Computed properties of CrZn4 (I4/m)

The starting structure is a calculated one from the Alexandria database (agm003193504).

r2SCAN: meta-GGA DFT (our DFT code), gave the structure
PBEsol: plane-wave DFT (our DFT code), relaxed for itself
MACE-MPA-0: machine-learned potential, relaxed for itself
HSE12s: hybrid DFT (our DFT code), at the r2SCAN geometry

Computing times, on virtual CPUs of a shared AMD EPYC server
Method | k-points | One run
r2SCAN (our DFT code) | 12×12×12 | 2.5 min on 1 CPU
r2SCAN (VASP) | 12×12×12 | not given
PBEsol (our DFT code) | 12×12×12 | 84 s on 1 CPU
r2SCAN+rVV10 (our DFT code) | 12×12×12 | 54 s on 2 CPUs
HSE06 (our DFT code) | 11×11×11 | 64 s on 16 CPUs
HSE12s (our DFT code) | 11×11×11 | 63 s on 16 CPUs
MACE-MPA-0 | n/a | under 1 s on 1 CPU
PBEsol+DMFT (w2dynamics) | 10×10×10 | not given
One run is the wall time to compute the 5-atom cell from scratch, at fixed geometry with those k-points, plus any analysis of its bands, orbitals and charges, which differs between methods. DMFT's k-points and times are for primitive cells, which can have fewer atoms, and one run covers its bands and all the iterations of its loop.

r2SCAN tends to overstate a metal's moments. HSE12s tends to make a metal's bands too wide and its moments too large, so a GGA is often nearer to measurement. HSE12s is a refit of the screened hybrid HSE06, with more exact exchange of half the range. The density of states is a broadened average over interpolated bands, and can be 20% or more from the value at the Fermi level itself. Bulk CrZn4 was computed with parallel spins. At its relaxed geometry under PBEsol, the lower of two antiparallel starts ends about 75 meV per magnetic atom higher, and no other order was tried.

Tetragonal, I4/m (No. 87), with a = 6.011 Å, c = 3.971 Å
Cr 2a (0, 0, 0)
Zn 8h (0.202, 0.412, 0)

Property | r2SCAN | PBEsol | MACE-MPA-0 | HSE12s
Formation energy (eV/atom) | 0.033 | 0.139 | 0.108 | n/a
Spin moment per atom (μB) | 0.76 | 0.69 | n/a | 0.83
Volume per atom (Å³) | 14.35 | 13.86 | 14.78 | n/a
Bulk modulus (GPa) | n/a | 99 | 76 | n/a
Density of states at E_F (states/eV per atom) | 0.28 | 0.39 | n/a | 0.24
Shear modulus (GPa) | n/a | 34 | 26 | n/a
Debye temperature from elasticity (K) | n/a | 297 | 262 | n/a
Highest phonon at Γ (cm⁻¹) | n/a | 213 | 174 | n/a

It has no band gap in r2SCAN, and the states at the Fermi level are mainly Zn p and Cr d. It has none in HSE06 or HSE12s either. Dynamical mean-field theory (PBEsol+DMFT in w2dynamics; U = 4.5 eV and J = 0.7 eV on Cr d) describes the paramagnet at 600 K. Such results depend on U and J. The paramagnet is a bad metal, in which d electrons of Cr scatter too strongly to form quasiparticles, so it has no mass enhancement. It has unscreened d moments of up to 3.5 μB.

At 0 K, PBEsol finds no imaginary vibration at the zone centre. In r2SCAN it is unstable against its elements.